Relaxed structures: CsInBr2

One point defect at a time was put into CsInBr2: Br vacancy; In vacancy. The perfect cell has 32 atoms. Its lattice was held, and the atoms relaxed.

A neutral Br vacancy in CsInBr2 (C2/c), 32-atom cell, spin-polarized, relaxed in r2SCAN:
31
Lattice="10.5243 0 0.2113 -4.7161 9.5402 6.6464 -4.7161 -9.5402 6.6464" pbc="T T T"
In 4.519 1.07 1.707
Cs -1.009 1.339 1.733
Br 2.076 -0.654 1.898
Br -1.404 -4.133 4.81
Br -1.408 5.403 4.831
Cs 1.799 3.536 4.945
Cs 1.742 -6.024 4.988
Cs 7.042 -1.202 4.998
In 1.814 -1.353 5.115
Br 3.932 0.604 5.146
In 6.956 3.423 5.052
In 6.947 -6.063 5.184
Br 4.821 -4.02 5.158
Br -0.377 0.684 5.186
Br 4.843 5.427 5.168
In 1.543 8.409 6.371
Br -3.745 -5.298 8.128
Br -2.797 -0.663 8.228
Br -3.87 4.161 8.158
Cs -0.622 -3.495 8.32
In -0.729 1.294 8.296
Cs -0.73 5.838 8.337
Br 1.481 -0.609 8.427
Cs -5.898 1.193 8.392
In 4.515 6.106 8.366
Br 2.494 -5.427 8.471
In 4.586 -3.343 8.475
Br 2.447 4.104 8.456
Cs 2.211 -1.209 11.918
Br -5.213 0.69 11.904
Br -1.052 0.491 11.994

A neutral Br vacancy in CsInBr2 (C2/c), 32-atom cell, spin-polarized, relaxed in PBEsol:
31
Lattice="10.1318 0 0.1364 -4.5868 9.6102 6.6128 -4.5868 -9.6102 6.6128" pbc="T T T"
In 4.318 1.184 1.746
Cs -0.984 1.329 1.718
Br 1.958 -0.691 1.868
Br -1.274 -4.071 4.741
Br -1.328 5.5 4.777
Cs 1.674 -6.082 4.93
Cs 6.762 -1.244 4.875
Cs 1.677 3.541 4.885
In 1.735 -1.282 5.036
Br 3.854 0.736 5.019
In 6.681 3.456 4.978
In 6.68 -6.02 5.058
Br 4.529 -3.948 5.077
Br 4.578 5.499 5.114
Br -0.476 0.761 5.167
In 1.4 8.623 6.327
Br -3.623 -5.436 8.046
Br -3.689 4.108 8.089
Br -2.87 -0.843 8.158
Cs -0.734 5.967 8.239
In 4.31 6.082 8.224
Cs -0.657 -3.556 8.254
Br 1.456 -0.747 8.301
In -0.801 1.141 8.296
Cs -5.73 1.221 8.337
Br 2.26 -5.607 8.396
In 4.342 -3.449 8.352
Br 2.238 4.066 8.37
Cs -8.067 -1.269 11.635
Br -1.046 0.537 11.816
Br -5.199 0.847 11.863

A neutral In vacancy in CsInBr2 (C2/c), 32-atom cell, relaxed in r2SCAN:
31
Lattice="10.5243 0 0.2113 -4.7161 9.5402 6.6464 -4.7161 -9.5402 6.6464" pbc="T T T"
Br 7.378 -1.672 1.503
Cs -1.179 1.345 1.662
Br 0.788 -1.672 2.032
In -3.304 3.556 4.805
Br -1.589 -4.028 4.942
Br -1.306 5.666 4.898
Cs 1.612 -5.797 5.056
Cs 6.991 -1.013 5.056
Br 3.747 0.624 5.054
Cs 1.839 3.743 5.125
Br 5.039 5.512 5.239
Br 4.756 -3.874 5.283
In 6.755 -5.984 5.376
In 1.648 -1.29 5.392
Br -0.407 0.933 5.385
Br -2.705 3.405 8.151
Br -3.798 -5.246 8.328
In -5.895 -3.172 8.308
Br -2.814 -0.605 8.333
Cs -5.895 1.463 8.308
In -5.895 5.703 8.308
Cs -0.633 -3.474 8.414
In -0.633 1.362 8.414
Cs -0.633 6.433 8.414
Br 2.532 -5.246 8.5
Br 1.548 -0.605 8.495
Br 1.439 3.405 8.677
In -2.914 -1.29 11.435
Br -0.859 0.933 11.442
Cs -8.257 -1.013 11.772
Br -5.013 0.624 11.773

A neutral In vacancy in CsInBr2 (C2/c), 32-atom cell, relaxed in PBEsol:
31
Lattice="10.1318 0 0.1364 -4.5868 9.6102 6.6128 -4.5868 -9.6102 6.6128" pbc="T T T"
Br 7.054 -1.654 1.417
Cs -1.147 1.334 1.653
Br 0.784 -1.654 2.026
In -3.192 3.641 4.817
Br -1.175 5.787 4.844
Br -1.486 -4.01 4.878
Cs 6.696 -1.089 4.949
Cs 1.513 -5.929 5.032
Br 3.65 0.693 4.979
Cs 1.738 3.681 5.024
In 6.443 -5.97 5.239
Br 4.427 -3.823 5.212
Br 4.737 5.6 5.178
In 1.563 -1.258 5.253
Br -0.519 0.985 5.322
Br -2.726 3.422 8.109
Br -3.688 -5.342 8.231
Cs -0.668 -3.469 8.334
In -5.734 -3.228 8.266
Br -2.803 -0.645 8.282
In -0.668 1.349 8.334
Cs -5.734 1.432 8.266
In -5.734 5.747 8.266
Cs -0.668 6.352 8.334
Br 2.353 -5.342 8.437
Br 1.468 -0.645 8.386
Br 1.39 3.422 8.559
Br -0.817 0.985 11.346
In -2.898 -1.258 11.415
Cs -8.031 -1.089 11.719
Br -4.985 0.693 11.689
